Relaxed structures: In6HgTe4

Films of In6HgTe4 with (110) faces were cut to different thicknesses. Each has the bulk's composition, and bare surfaces. Indices refer to the conventional cell of the ordered crystal (P-1). The in-plane lattice was held at the bulk's, and all atoms relaxed.

In6HgTe4 (P-1), relaxed in PBEsol:
{"group": "P-1", "cell": {"a": 6.33, "b": 6.335, "c": 8.56, "alpha": 94.05, "beta": 104.8, "gamma": 96.03}, "sites": [["Hg", "1a", 0, 0, 0], ["In", "2i", 0.2006, 0.9699, 0.3406], ["In", "2i", 0.317, 0.5137, 0.6633], ["In", "2i", 0.3216, 0.6858, 0.0081], ["Te", "2i", 0.1773, 0.4689, 0.2998], ["Te", "2i", 0.3209, 0.0273, 0.705]]}

The (110) surface of In6HgTe4 (P-1), 4.0 Å film, relaxed in r2SCAN:
11
Lattice="9.5189 0.0641 0 -1.0242 8.5836 0 0 0 15.8653" pbc="T T F"
Te 5.499 5.747 6.204
Te 0.677 6.566 6.302
In 8.043 1.834 7.536
In 3.262 6.917 7.61
In 0.888 3.878 7.739
Hg 4.743 1.052 7.933
In 7.574 6.81 8.127
In 1.443 0.27 8.329
In 5.199 3.771 8.256
Te 7.785 4.122 9.563
Te 2.962 4.941 9.661

The (110) surface of In6HgTe4 (P-1), 4.0 Å film, relaxed in PBEsol:
11
Lattice="9.4134 0.0069 0 -1.0638 8.492 0 0 0 15.8653" pbc="T T F"
Te 5.449 5.74 6.248
Te 0.605 6.477 6.284
In 3.157 6.792 7.637
In 7.842 1.612 7.675
In 0.756 3.782 7.695
Hg 4.684 1.012 7.933
In 1.527 0.412 8.19
In 5.148 3.724 8.228
In 7.549 6.734 8.171
Te 7.699 4.039 9.582
Te 2.856 4.776 9.617

The (110) surface of In6HgTe4 (P-1), 8.1 Å film, relaxed in r2SCAN:
22
Lattice="9.5189 0.0641 0 -1.0242 8.5836 0 0 0 19.9111" pbc="T T F"
Te 5.379 4.701 6.114
Te 0.669 4.995 6.272
In 0.401 8.026 7.105
In 7.785 0.628 7.478
In 3.135 5.867 7.466
Hg 4.506 0.032 7.796
In 7.477 6.105 7.761
In 0.521 2.689 8.174
In 5.106 2.724 8.18
Te 7.409 3.768 9.702
Te 2.905 3.972 9.697
Te 0.78 7.704 10.214
Te 5.795 7.972 10.209
In 4.189 0.404 11.738
In 9.123 0.433 11.732
Hg 0.204 3.06 12.115
In 5.727 5.636 12.15
In 6.444 2.528 12.433
In 0.551 5.809 12.445
In 3.285 3.65 12.806
Te 3.017 6.681 13.639
Te 7.826 7.039 13.797

The (110) surface of In6HgTe4 (P-1), 8.1 Å film, relaxed in PBEsol:
22
Lattice="9.4134 0.0069 0 -1.0638 8.492 0 0 0 19.9111" pbc="T T F"
Te 5.323 4.682 6.195
Te 0.6 4.969 6.347
In 0.379 8.022 7.125
In 7.67 0.633 7.522
In 3.064 5.811 7.524
Hg 4.457 0.039 7.873
In 7.4 6.072 7.853
In 0.529 2.658 8.217
In 5.054 2.705 8.232
Te 7.366 3.7 9.743
Te 2.856 3.927 9.748
Te 0.719 7.594 10.164
Te 5.623 7.828 10.168
In 8.999 0.331 11.679
In 4.111 0.372 11.694
Hg 0.182 2.99 12.038
In 5.589 5.456 12.058
In 6.383 2.403 12.389
In 0.512 5.71 12.387
In 3.196 3.499 12.786
Te 2.976 6.552 13.564
Te 7.666 6.846 13.716

The (110) surface of In6HgTe4 (P-1), 12.1 Å film, relaxed in r2SCAN:
33
Lattice="9.5189 0.0641 0 -1.0242 8.5836 0 0 0 23.9569" pbc="T T F"
Te 0.766 6.205 6.248
Te 5.295 6.311 6.325
In 0.752 3.423 7.345
In 5.363 3.609 7.327
In 1.326 0.381 7.548
Hg 4.337 0.946 7.49
In 7.401 0.38 7.768
In 7.954 6.478 8.12
In 3.012 6.753 8.213
Te 7.786 3.771 9.181
Te 3.008 3.985 9.357
Te 0.657 7.628 10.342
Te 5.342 7.717 10.432
In 5.525 4.801 11.423
In 0.649 4.823 11.468
In 6.456 1.872 11.981
Hg -0.033 2.04 11.978
In 2.997 2.273 11.975
In 2.903 7.928 12.534
In 7.779 7.905 12.489
Te 3.087 5.011 13.524
Te 7.772 5.1 13.615
Te 6.445 0.159 14.6
Te 1.667 0.374 14.776
In 5.416 5.975 15.743
In 0.474 6.25 15.836
In 2.052 3.764 16.189
In 8.126 3.763 16.409
Hg 5.116 3.198 16.467
In 4.09 0.536 16.63
In 8.701 0.722 16.612
Te 3.134 6.417 17.632
Te 7.663 6.523 17.709

The (110) surface of In6HgTe4 (P-1), 12.1 Å film, relaxed in PBEsol:
33
Lattice="9.4134 0.0069 0 -1.0638 8.492 0 0 0 23.9569" pbc="T T F"
Te 0.692 6.231 6.428
Te 5.22 6.422 6.472
In 5.309 3.662 7.334
In 0.611 3.481 7.476
Hg 4.211 1.033 7.643
In 1.247 0.477 7.691
In 7.303 0.648 7.876
In 7.715 6.517 8.293
In 2.939 6.74 8.372
Te 7.612 3.773 9.347
Te 2.944 3.923 9.386
Te 0.651 7.638 10.43
Te 5.266 7.647 10.443
In 0.621 4.791 11.434
In 5.325 4.762 11.39
In 2.959 2.134 11.919
In 6.365 1.907 12.038
Hg -0.045 2.017 11.978
In 7.639 7.743 12.523
In 2.935 7.771 12.567
Te 2.994 4.886 13.513
Te 7.609 4.895 13.527
Te 6.38 0.118 14.571
Te 1.712 0.268 14.61
In 5.321 5.793 15.585
In 0.545 6.017 15.664
In 2.021 3.393 16.081
Hg 5.112 3.009 16.314
In 8.076 3.564 16.266
In 8.713 0.56 16.481
In 4.015 0.379 16.623
Te 3.04 6.111 17.485
Te 7.568 6.302 17.528
